Relaxed structures: Hg

One point defect at a time was put into pure Hg: Hg vacancy (11-fold site); Hg vacancy (14-fold site); O interstitial. The perfect cell has 27 atoms. Its lattice was held, and the atoms relaxed.

A neutral Hg vacancy (11-fold site) in Hg (P6/mmm), 27-atom cell, relaxed in PBEsol (VASP):
{"group": "P-62m", "cell": {"a": 9.084, "c": 9.196}, "sites": [["Hg", "2c", "1/3", "2/3", 0], ["Hg", "2e", 0, 0, 0.1972], ["Hg", "3f", 0, 0.2928, 0], ["Hg", "3g", 0, 0.6983, 0.5], ["Hg", "4h", "1/3", "2/3", 0.3373], ["Hg", "6i", 0, 0.3183, 0.3344], ["Hg", "6i", 0, 0.6381, 0.168]]}

A neutral Hg vacancy (14-fold site) in Hg (P6/mmm), 27-atom cell, relaxed in PBEsol (VASP):
{"group": "P6/mmm", "cell": {"a": 9.084, "c": 9.196}, "sites": [["Hg", "2c", "1/3", "2/3", 0], ["Hg", "2e", 0, 0, 0.312], ["Hg", "4h", "1/3", "2/3", 0.3338], ["Hg", "6k", 0, 0.3324, 0.5], ["Hg", "12n", 0, 0.3318, 0.1656]]}

A neutral O interstitial in Hg (P6/mmm), 27-atom cell, relaxed in PBEsol (VASP):
{"group": "Amm2", "cell": {"a": 9.196, "b": 9.084, "c": 15.734}, "sites": [["Hg", "2a", 0, 0, 0.3315], ["Hg", "2a", 0, 0, 0.6374], ["Hg", "2a", 0, 0, 0.9983], ["Hg", "4c", 0.3297, 0, 0.6716], ["Hg", "4c", 0.3324, 0, 0.0046], ["Hg", "4c", 0.3343, 0, 0.3352], ["Hg", "4e", 0.5, 0.1653, 0.504], ["Hg", "4e", 0.5, 0.1664, 0.8367], ["Hg", "4e", 0.5, 0.1668, 0.1689], ["Hg", "8f", 0.1656, 0.1679, 0.1683], ["Hg", "8f", 0.1694, 0.1694, 0.4987], ["Hg", "8f", 0.179, 0.1743, 0.8362], ["O", "2a", 0, 0, 0.7827]]}
